Relaxed structures: YNi4B

Biaxial strain was applied to YNi4B in the (10-10) plane. Positive strain is tensile. Indices refer to the conventional cell of the ordered crystal (P6/mmm). The atoms and the rest of the lattice relaxed, so that the only stress is the imposed one.

YNi4B (P6/mmm), relaxed in r2SCAN (VASP):
{"group": "P6/mmm", "cell": {"a": 4.95, "c": 6.883}, "sites": [["B", "2d", "1/3", "2/3", 0.5], ["Ni", "2c", "1/3", "2/3", 0], ["Ni", "6i", 0, 0.5, 0.2918], ["Y", "1a", 0, 0, 0], ["Y", "1b", 0, 0, 0.5]]}

YNi4B (P6/mmm), relaxed in LDA (CP2K):
{"group": "P6/mmm", "cell": {"a": 4.862, "c": 6.779}, "sites": [["B", "2d", "1/3", "2/3", 0.5], ["Ni", "2c", "1/3", "2/3", 0], ["Ni", "6i", 0, 0.5, 0.2907], ["Y", "1a", 0, 0, 0], ["Y", "1b", 0, 0, 0.5]]}

YNi4B (P6/mmm), +1.2% biaxial strain in the (10-10) plane, relaxed in r2SCAN (VASP):
{"group": "Cmmm", "cell": {"a": 5.009, "b": 8.495, "c": 6.965}, "sites": [["B", "4j", 0, 0.3325, 0.5], ["Ni", "4i", 0, 0.335, 0], ["Ni", "4l", 0, 0.5, 0.2929], ["Ni", "8m", 0.25, 0.25, 0.2919], ["Y", "2a", 0, 0, 0], ["Y", "2d", 0, 0, 0.5]]}

YNi4B (P6/mmm), +1.2% biaxial strain in the (10-10) plane, relaxed in PBEsol (GPAW):
{"group": "Cmmm", "cell": {"a": 4.973, "b": 8.431, "c": 6.958}, "sites": [["B", "4j", 0, 0.3325, 0.5], ["Ni", "4i", 0, 0.335, 0], ["Ni", "4l", 0, 0.5, 0.2915], ["Ni", "8m", 0.25, 0.25, 0.2903], ["Y", "2a", 0, 0, 0], ["Y", "2d", 0, 0, 0.5]]}

YNi4B (P6/mmm), +1.2% biaxial strain in the (10-10) plane, relaxed in LDA (CP2K):
{"group": "Cmmm", "cell": {"a": 4.921, "b": 8.338, "c": 6.86}, "sites": [["B", "4j", 0, 0.3325, 0.5], ["Ni", "4i", 0, 0.3348, 0], ["Ni", "4l", 0, 0.5, 0.2916], ["Ni", "8m", 0.25, 0.25, 0.2904], ["Y", "2a", 0, 0, 0], ["Y", "2d", 0, 0, 0.5]]}

YNi4B (P6/mmm), +2.4% biaxial strain in the (10-10) plane, relaxed in r2SCAN (VASP):
{"group": "Cmmm", "cell": {"a": 5.068, "b": 8.42, "c": 7.048}, "sites": [["B", "4j", 0, 0.3322, 0.5], ["Ni", "4i", 0, 0.3365, 0], ["Ni", "4l", 0, 0.5, 0.2936], ["Ni", "8m", 0.25, 0.25, 0.2921], ["Y", "2a", 0, 0, 0], ["Y", "2d", 0, 0, 0.5]]}

YNi4B (P6/mmm), +2.4% biaxial strain in the (10-10) plane, relaxed in PBEsol (GPAW):
{"group": "Cmmm", "cell": {"a": 5.032, "b": 8.355, "c": 7.041}, "sites": [["B", "4j", 0, 0.3323, 0.5], ["Ni", "4i", 0, 0.3362, 0], ["Ni", "4l", 0, 0.5, 0.2918], ["Ni", "8m", 0.25, 0.25, 0.2905], ["Y", "2a", 0, 0, 0], ["Y", "2d", 0, 0, 0.5]]}

YNi4B (P6/mmm), +2.4% biaxial strain in the (10-10) plane, relaxed in LDA (CP2K):
{"group": "Cmmm", "cell": {"a": 4.979, "b": 8.258, "c": 6.942}, "sites": [["B", "4j", 0, 0.3323, 0.5], ["Ni", "4i", 0, 0.336, 0], ["Ni", "4l", 0, 0.5, 0.2917], ["Ni", "8m", 0.25, 0.25, 0.2904], ["Y", "2a", 0, 0, 0], ["Y", "2d", 0, 0, 0.5]]}

YNi4B (P6/mmm), +3.6% biaxial strain in the (10-10) plane, relaxed in r2SCAN (VASP):
{"group": "Cmmm", "cell": {"a": 5.127, "b": 8.347, "c": 7.13}, "sites": [["B", "4j", 0, 0.3325, 0.5], ["Ni", "4i", 0, 0.3376, 0], ["Ni", "4l", 0, 0.5, 0.2935], ["Ni", "8m", 0.25, 0.25, 0.2927], ["Y", "2a", 0, 0, 0], ["Y", "2d", 0, 0, 0.5]]}

YNi4B (P6/mmm), +3.6% biaxial strain in the (10-10) plane, relaxed in PBEsol (GPAW):
{"group": "Cmmm", "cell": {"a": 5.091, "b": 8.285, "c": 7.123}, "sites": [["B", "4j", 0, 0.3327, 0.5], ["Ni", "4i", 0, 0.337, 0], ["Ni", "4l", 0, 0.5, 0.2917], ["Ni", "8m", 0.25, 0.25, 0.291], ["Y", "2a", 0, 0, 0], ["Y", "2d", 0, 0, 0.5]]}

YNi4B (P6/mmm), +3.6% biaxial strain in the (10-10) plane, relaxed in LDA (CP2K):
{"group": "Cmmm", "cell": {"a": 5.037, "b": 8.182, "c": 7.023}, "sites": [["B", "4j", 0, 0.3328, 0.5], ["Ni", "4i", 0, 0.3367, 0], ["Ni", "4l", 0, 0.5, 0.2913], ["Ni", "8m", 0.25, 0.25, 0.2908], ["Y", "2a", 0, 0, 0], ["Y", "2d", 0, 0, 0.5]]}

YNi4B (P6/mmm), +3.6% biaxial strain in the (10-10) plane, other dimensions held, relaxed in r2SCAN (VASP):
{"group": "Cmmm", "cell": {"a": 5.127, "b": 8.572, "c": 7.13}, "sites": [["B", "4j", 0, 0.3322, 0.5], ["Ni", "4i", 0, 0.3367, 0], ["Ni", "4l", 0, 0.5, 0.2961], ["Ni", "8m", 0.25, 0.25, 0.2949], ["Y", "2a", 0, 0, 0], ["Y", "2d", 0, 0, 0.5]]}

YNi4B (P6/mmm), +3.6% biaxial strain in the (10-10) plane, other dimensions held, relaxed in PBEsol (GPAW):
{"group": "Cmmm", "cell": {"a": 5.091, "b": 8.511, "c": 7.123}, "sites": [["B", "4j", 0, 0.3322, 0.5], ["Ni", "4i", 0, 0.3364, 0], ["Ni", "4l", 0, 0.5, 0.2945], ["Ni", "8m", 0.25, 0.25, 0.2932], ["Y", "2a", 0, 0, 0], ["Y", "2d", 0, 0, 0.5]]}

YNi4B (P6/mmm), +3.6% biaxial strain in the (10-10) plane, other dimensions held, relaxed in LDA (CP2K):
{"group": "Cmmm", "cell": {"a": 5.037, "b": 8.422, "c": 7.023}, "sites": [["B", "4j", 0, 0.3322, 0.5], ["Ni", "4i", 0, 0.3363, 0], ["Ni", "4l", 0, 0.5, 0.2944], ["Ni", "8m", 0.25, 0.25, 0.293], ["Y", "2a", 0, 0, 0], ["Y", "2d", 0, 0, 0.5]]}
